Relaxed structures: CaMnCoP2

Films of CaMnCoP2 with (100) faces were cut to different thicknesses. Each has the bulk's composition, and bare surfaces. The in-plane lattice was held at the bulk's, and all atoms relaxed.

The (100) surface of CaMnCoP2 (I-4m2), 3.8 Å film, relaxed in PBEsol (Quantum ESPRESSO) (doubtful):
10
Lattice="3.7953 0 0 0 9.7292 0 0 0 14.8986" pbc="T T F"
P 1.898 6.04 6.304
Ca 1.898 0.155 6.508
Mn 0 7.142 6.537
P 1.898 3.53 6.552
Co 0 2.591 6.964
Co 1.898 7.455 7.934
P 0 8.395 8.347
Mn 1.898 2.277 8.362
Ca 0 5.02 8.391
P 0 1.176 8.595

The (100) surface of CaMnCoP2 (I-4m2), 5.7 Å film, relaxed in PBEsol (Quantum ESPRESSO) (doubtful):
15
Lattice="3.7953 0 0 0 9.7292 0 0 0 16.7972" pbc="T T F"
Ca 1.898 0.041 6.329
P 1.898 3.406 6.478
P 1.898 6.27 6.452
Mn 0 7.288 6.608
Co 0 2.491 6.71
P 0 1.184 8.399
Mn 1.898 2.321 8.399
Ca 0 4.881 8.399
Co 1.898 7.373 8.399
P 0 8.485 8.399
Co 0 2.491 10.087
Mn 0 7.288 10.19
P 1.898 3.406 10.319
P 1.898 6.27 10.345
Ca 1.898 0.041 10.468

The (100) surface of CaMnCoP2 (I-4m2), 7.6 Å film, relaxed in PBEsol (Quantum ESPRESSO) (doubtful):
20
Lattice="3.7953 0 0 0 9.7292 0 0 0 18.6958" pbc="T T F"
Ca 1.898 0.112 6.332
P 1.898 6.472 6.346
P 1.898 3.151 6.447
Mn 0 7.436 6.565
Co 0 2.332 6.768
Ca 0 4.857 8.058
Co 1.898 7.402 8.365
P 0 8.501 8.447
Mn 1.898 2.308 8.494
P 0 1.211 8.58
P 1.898 6.076 10.116
P 1.898 3.636 10.249
Mn 0 7.173 10.202
Co 0 2.537 10.331
Ca 1.898 9.722 10.638
Co 1.898 7.196 11.928
Mn 1.898 2.571 12.131
P 0 8.015 12.249
P 0 1.607 12.35
Ca 0 4.977 12.363
